Relaxed structures: Li2TaNbO6

One point defect at a time was put into Li2TaNbO6: O vacancy (next to 2 Li, 1 Nb and 1 Ta); O vacancy (next to 2 Li and 2 Nb); Nb-on-Ta antisite. The perfect cell has 40 atoms. Its lattice was held, and the atoms relaxed.

Li2TaNbO6 (Pmm2), relaxed in r2SCAN:
{"group": "Pmm2", "cell": {"a": 3.909, "b": 7.819, "c": 4.068}, "sites": [["Li", "2h", 0.5, 0.2506, 0.7182], ["Nb", "1b", 0, 0.5, 0.9869], ["O", "1a", 0, 0, 0.428], ["O", "1b", 0, 0.5, 0.4252], ["O", "1c", 0.5, 0, 0.9047], ["O", "1d", 0.5, 0.5, 0.9007], ["O", "2g", 0, 0.2499, 0.9029], ["Ta", "1a", 0, 0, 0.982]]}

A neutral O vacancy (next to 2 Li, 1 Nb and 1 Ta) in Li2TaNbO6 (Pmm2), 40-atom cell, spin-polarized, relaxed in r2SCAN:
39
Lattice="0 0 8.1361 7.818 0 -4.068 0 7.8194 4.068" pbc="T T T"
Ta 7.791 0.038 -3.991
O 3.909 0.405 -1.741
Nb 3.909 3.865 0.037
O 5.898 3.951 0.204
O 1.957 0.04 0.259
O 5.861 0.04 0.259
Li 5.862 5.82 0.934
Li 0.886 1.975 2.026
Li 6.932 1.975 2.026
O 3.909 3.788 2.198
O 0.106 0.157 2.297
O 7.711 0.157 2.297
O 0.156 3.793 2.293
O 7.662 3.793 2.293
Nb 3.909 3.846 3.995
Ta 0.027 0.038 4.145
Nb 0.024 3.929 4.107
Nb 7.794 3.929 4.107
Ta 3.909 7.804 4.132
O 3.909 1.914 4.237
O 3.909 5.914 4.27
O 0.116 1.968 4.394
O 7.702 1.968 4.394
O 0.036 5.9 4.432
O 7.782 5.9 4.432
O 2.021 4.017 4.481
O 5.797 4.017 4.481
Li 1.962 5.9 4.995
Li 5.856 5.9 4.995
Li 2.575 1.923 5.778
Li 5.243 1.923 5.778
O 3.909 7.813 6.27
O 3.909 3.365 6.416
Ta 3.909 7.782 8.098
O 1.92 3.951 8.34
O 3.909 5.844 8.482
O 1.984 7.725 8.515
O 5.834 7.725 8.515
Li 1.956 5.82 9.07

A neutral O vacancy (next to 2 Li, 1 Nb and 1 Ta) in Li2TaNbO6 (Pmm2), 40-atom cell, spin-polarized, relaxed in PBEsol (doubtful):
39
Lattice="0 0 8.0781 7.8194 0 -4.039 0 7.8203 4.039" pbc="T T T"
Ta 7.795 0.023 -3.949
O 3.91 0.415 -1.738
Nb 3.91 3.915 0.044
O 1.957 0.009 0.243
O 5.862 0.009 0.243
O 5.874 3.942 0.21
Li 5.872 5.825 0.915
Li 0.862 1.967 2.046
Li 6.958 1.967 2.046
O 3.91 0.039 2.179
O 3.91 3.81 2.174
O 0.106 0.141 2.267
O 7.713 0.141 2.267
O 0.137 3.793 2.266
O 7.682 3.793 2.266
Nb 3.91 3.863 3.978
Ta 0.024 0.023 4.129
Nb 0.03 3.917 4.093
Nb 7.79 3.917 4.093
Ta 3.91 7.793 4.115
O 3.91 1.932 4.206
O 0.088 1.964 4.343
O 7.732 1.964 4.343
O 3.91 5.9 4.27
O 2.002 3.999 4.435
O 5.817 3.999 4.435
O 0.016 5.883 4.393
O 7.804 5.883 4.393
Li 1.951 5.888 4.946
Li 5.868 5.888 4.946
Li 2.584 1.946 5.758
Li 5.235 1.946 5.758
O 3.91 3.406 6.358
Ta 3.91 7.819 8.057
O 1.945 3.942 8.288
O 3.91 5.851 8.399
O 1.985 7.735 8.455
O 5.835 7.735 8.455
Li 1.948 5.825 8.993

A neutral O vacancy (next to 2 Li and 2 Nb) in Li2TaNbO6 (Pmm2), 40-atom cell, spin-polarized, relaxed in r2SCAN:
{"group": "Fmm2", "cell": {"a": 15.636, "b": 15.639, "c": 8.136}, "sites": [["Li", "8c", 0, 0.0856, 0.0824], ["Li", "8c", 0, 0.1943, 0.6266], ["Li", "16e", 0.2478, 0.1241, 0.4886], ["Nb", "8d", 0.1239, 0, 0.8663], ["Nb", "8d", 0.1252, 0, 0.3795], ["O", "4a", 0, 0, 0.8961], ["O", "8b", 0.25, 0.25, 0.4186], ["O", "8c", 0, 0.2444, 0.9142], ["O", "8d", 0.0944, 0, 0.163], ["O", "8d", 0.121, 0, 0.6453], ["O", "8d", 0.2483, 0, 0.4099], ["O", "16e", 0.1164, 0.2419, 0.6569], ["O", "16e", 0.1261, 0.1259, 0.4036], ["O", "16e", 0.1306, 0.1231, 0.924], ["Ta", "16e", 0.1245, 0.2481, 0.884]]}

A neutral O vacancy (next to 2 Li and 2 Nb) in Li2TaNbO6 (Pmm2), 40-atom cell, spin-polarized, relaxed in PBEsol:
{"group": "Fmm2", "cell": {"a": 15.639, "b": 15.641, "c": 8.078}, "sites": [["Li", "8c", 0, 0.0848, 0.0845], ["Li", "8c", 0, 0.1963, 0.6316], ["Li", "16e", 0.2483, 0.1241, 0.4877], ["Nb", "8d", 0.1234, 0, 0.8675], ["Nb", "8d", 0.1267, 0, 0.3802], ["O", "4a", 0, 0, 0.8944], ["O", "8b", 0.25, 0.25, 0.4188], ["O", "8c", 0, 0.2452, 0.9126], ["O", "8d", 0.0947, 0, 0.1614], ["O", "8d", 0.121, 0, 0.6439], ["O", "8d", 0.2489, 0, 0.4092], ["O", "16e", 0.1169, 0.2425, 0.6558], ["O", "16e", 0.1266, 0.1253, 0.403], ["O", "16e", 0.13, 0.1231, 0.923], ["Ta", "16e", 0.1246, 0.2484, 0.8863]]}

A neutral Nb-on-Ta antisite in Li2TaNbO6 (Pmm2), 40-atom cell, relaxed in r2SCAN:
{"group": "Fmm2", "cell": {"a": 15.636, "b": 15.639, "c": 8.136}, "sites": [["Li", "16e", 0.1246, 0.1249, 0.39], ["Li", "16e", 0.1252, 0.1256, 0.8904], ["Nb", "4a", 0, 0, 0.2573], ["Nb", "8b", 0.25, 0.25, 0.2565], ["Nb", "8c", 0, 0.2499, 0.7566], ["O", "4a", 0, 0, 0.037], ["O", "4a", 0, 0, 0.5366], ["O", "8b", 0.25, 0.25, 0.0375], ["O", "8c", 0, 0.1248, 0.8001], ["O", "8c", 0, 0.1252, 0.298], ["O", "8c", 0, 0.2494, 0.5375], ["O", "8d", 0.1248, 0, 0.7993], ["O", "8d", 0.1252, 0, 0.2973], ["O", "8d", 0.2494, 0, 0.5363], ["O", "16e", 0.125, 0.25, 0.7996], ["O", "16e", 0.2499, 0.125, 0.7987], ["Ta", "4a", 0, 0, 0.7583], ["Ta", "8d", 0.2498, 0, 0.7593]]}

A neutral Nb-on-Ta antisite in Li2TaNbO6 (Pmm2), 40-atom cell, relaxed in PBEsol:
{"group": "Fmm2", "cell": {"a": 15.639, "b": 15.641, "c": 8.078}, "sites": [["Li", "16e", 0.1245, 0.1251, 0.3898], ["Li", "16e", 0.1251, 0.1258, 0.8901], ["Nb", "4a", 0, 0, 0.2593], ["Nb", "8b", 0.25, 0.25, 0.2583], ["Nb", "8c", 0, 0.25, 0.7583], ["O", "4a", 0, 0, 0.0363], ["O", "4a", 0, 0, 0.5355], ["O", "8b", 0.25, 0.25, 0.0365], ["O", "8c", 0, 0.125, 0.7997], ["O", "8c", 0, 0.1252, 0.2978], ["O", "8c", 0, 0.2496, 0.5365], ["O", "8d", 0.1248, 0, 0.7992], ["O", "8d", 0.1251, 0, 0.297], ["O", "8d", 0.2494, 0, 0.5354], ["O", "16e", 0.125, 0.25, 0.2991], ["O", "16e", 0.2499, 0.1251, 0.7984], ["Ta", "4a", 0, 0, 0.7601], ["Ta", "8d", 0.2499, 0, 0.7613]]}
